Relaxed structures from a DFT study of Hf on Y's site in Y3Al5O12 (Ia-3d)

They can include metastable forms and reference structures, such as a clean host or a free molecule. Learned potentials proposed many of the starting structures, and made any amorphous part.

A periodic cell (Al20HfO48Y11, charge -1), relaxed in DD-RSH-CAM:
80
Lattice="6.0052 6.0052 -6.0052 6.0052 6.0052 6.0052 6.0052 -6.0052 -6.0052" pbc="T T T"
O 11.716 0.528 -10.177
Al 10.508 0.02 -9.025
Al 14.984 2.977 -8.988
O 13.209 2.42 -8.618
O 9.365 1.22 -8.442
Al 12.003 3.003 -7.498
O 8.42 3.351 -7.213
O 7.804 -0.358 -6.6
O 6.602 -4.231 -6.363
O 11.395 1.801 -6.358
O 12.601 4.206 -6.357
Al 8.997 -1.508 -5.995
Al 11.999 0.025 -5.991
Y 9.003 1.497 -6.015
Al 9.018 4.491 -6.01
Y 15.013 4.509 -6.005
Al 6.037 5.981 -5.984
O 6.581 1.784 -5.661
O 10.207 -0.363 -5.404
O 7.811 5.611 -5.428
O 13.816 6.368 -5.421
O 8.413 -2.649 -4.78
O 14.441 2.654 -4.79
O 9.626 3.352 -4.807
Y 6.003 -3.03 -4.498
Al 5.998 2.999 -4.532
Y 12.018 3.008 -4.503
O 6.368 -0.584 -4.225
O 12.381 0.615 -4.208
O 11.657 5.436 -4.226
O 8.64 1.202 -3.622
O 15.38 4.807 -3.593
O 7.246 3.641 -3.475
O 9.303 7.169 -3.535
O 4.816 2.438 -3.369
O 13.211 8.42 -3.369
Y 4.505 0.013 -3.019
Al 7.503 -0.005 -3.009
Y 10.51 -0.004 -3.002
Al 3.023 3.008 -2.984
Al 9.022 2.984 -3.032
Al 10.513 6.018 -3.026
Y 13.515 6.008 -3.009
Hf 7.509 5.818 -2.818
O 4.796 -2.422 -2.641
O 10.814 2.397 -2.643
O 13.217 3.594 -2.649
O 9.412 4.781 -2.468
O 8.65 -1.203 -2.412
O 2.642 1.218 -2.421
O 6.372 0.55 -1.8
O 5.604 5.468 -1.783
O 11.647 6.59 -1.809
Al 12.024 2.989 -1.499
Y 6.13 3.145 -1.51
Y 12.014 9.004 -1.51
O 8.44 2.562 -1.266
O 3.558 3.378 -1.204
O 9.608 8.662 -1.205
O 4.215 -0.366 -0.585
O 10.24 0.352 -0.566
O 7.77 6.474 -0.641
O 11.459 4.202 -0.378
Y 8.887 4.51 -0.145
Al 6.012 0.024 -0.022
Y 3.01 1.493 0.024
Al 9.024 1.495 -0.007
Al 11.994 5.982 -0.009
Al 9.019 7.53 0
O 11.413 10.209 0.341
O 5.426 1.803 0.369
O 6.576 4.265 0.438
O 10.201 6.368 0.562
O 9.591 2.631 1.196
Al 5.991 3.006 1.504
O 8.644 4.799 2.449
O 4.776 3.564 2.648
Al 9.004 3.02 2.975
Al 7.513 6.008 3.004
O 6.366 5.411 4.201
